Computed properties of Bi3SbTe6 (C2/m)

This crystal was modelled from Bi3SbTe6 (Pm; itself made from Bi2Te3 by substitution) by rearranging the Sb and Bi atoms into a pattern of space group C2/m.

Structure relaxed by PBE+D3(BJ) in a DFT program. Relaxed separately: the machine-learned potential PET-OMat-S+D3(BJ).

Computing times, on virtual CPUs of a shared Intel Xeon (Granite Rapids) server
Method | k-points | One run
PBE+D3(BJ) | 3×3×3 | 3.3 min on 2 CPUs
r2SCAN+rVV10 | 3×3×3 | 2.1 min on 2 CPUs
PET-OMat-S+D3(BJ) | n/a | under 1 s on 1 CPU
One run is the wall time to compute the 20-atom cell from scratch, at fixed geometry with those k-points, plus any analysis of its bands, orbitals and charges, which differs between methods.

Spin-orbit coupling is left out of the properties listed below, though the crystal holds Bi and Te.

data_Bi3SbTe6
_symmetry_space_group_name_H-M 'C2/m'
_symmetry_Int_Tables_number 12
_cell_length_a 15.097
_cell_length_b 8.713
_cell_length_c 11.248
_cell_angle_alpha 90
_cell_angle_beta 116.56
_cell_angle_gamma 90
loop_
_atom_site_label
_atom_site_fract_x
_atom_site_fract_y
_atom_site_fract_z
Sb1 0.1517 0 0.2048
Bi1 0.4007 0.2492 0.2007
Te1 0.2877 0.246 0.3697
Te2 0.5418 0 0.3726
Te3 0 0.2438 0
Te4 0.249 0 0.0034
Te5 0.0452 0 0.3746
Bi2 0.6468 0 0.1926

Bi has 6 Te at 3.05 to 3.24 Å; Sb has 6 Te at 2.97 to 3.22 Å.

Method | Band gap (eV) | Formation energy (eV/atom) | Volume per atom (Å³) | Bulk modulus (GPa)
PBE+D3(BJ) | 0.18 | −0.205 | 33.09 | n/a
PET-OMat-S+D3(BJ) | n/a | −0.200 | 33.36 | 38

The PBE+D3(BJ) gap is so narrow that the bands may be crossed or inverted. The tight-binding model GFN1-xTB disagrees on the volume per atom, giving 30.43 Å³.

At 0 K, PET-OMat-S+D3(BJ) finds no imaginary vibration in a supercell of 80 atoms.